Computed properties of LiScBiNbO6 (Pm)

This crystal was built from LiBi2NbO6 (Pm; itself made from PbTiO3 by substitution) by replacing 50% of the Bi by Sc in an ordered pattern.

Structure relaxed by PBEsol in the program VASP. Also run on that structure: the hybrid HSEsol (VASP) and r2SCAN+rVV10 (VASP).

Computing times, on virtual CPUs of a shared server
Method | k-points | One run
PBEsol (VASP) | 5×6×3 | 2.8 min on 1 CPU
r2SCAN+rVV10 (VASP) | 5×6×3 | 5.3 min on 2 CPUs
HSEsol (VASP) | 3×4×2 | 3.9 min on 6 CPUs
One run is the wall time to compute the 10-atom cell from scratch, at fixed geometry with those k-points, plus any analysis of its bands, orbitals and charges, which differs between methods.

The cell's proportions changed by 37% as it relaxed. The HSEsol k-mesh misses a band edge, which was reached by a step of 0.23 eV along the PBEsol bands. Spin-orbit coupling is left out of the properties listed below, though the crystal holds Bi.

Band gap (eV): PBEsol gives 2.86, HSEsol gives 4.30, r2SCAN+rVV10 gives 3.36
Formation energy (eV/atom): PBEsol gives −2.505
Volume per atom (Å³): PBEsol gives 13.30

In PBEsol the gap is indirect; the valence edge is mainly O p; the conduction edge is mainly Nb d. The machine-learned potential SevenNet-0 has no result, as it relaxes the crystal to another structure.

data_LiScBiNbO6
_symmetry_space_group_name_H-M 'Pm'
_symmetry_Int_Tables_number 6
_cell_length_a 4.217
_cell_length_b 3.925
_cell_length_c 8.04
_cell_angle_alpha 90
_cell_angle_beta 91.51
_cell_angle_gamma 90
loop_
_atom_site_label
_atom_site_fract_x
_atom_site_fract_y
_atom_site_fract_z
Li1 0.3321 0 0.4874
O1 0.4595 0.5 0.0131
O2 0.4427 0 0.7611
O3 0.9972 0.5 0.7969
O4 0.4763 0.5 0.4904
O5 0.4785 0 0.2512
O6 0.9903 0.5 0.2441
Nb1 0.563 0.5 0.2542
Sc1 0.5328 0.5 0.7411
Bi1 0.1079 0 0.9605

Li has 4 O at 2.01 to 2.24 Å; Sc has 6 O at 2.00 to 2.31 Å; Nb has 5 O at 1.81 to 1.99 Å.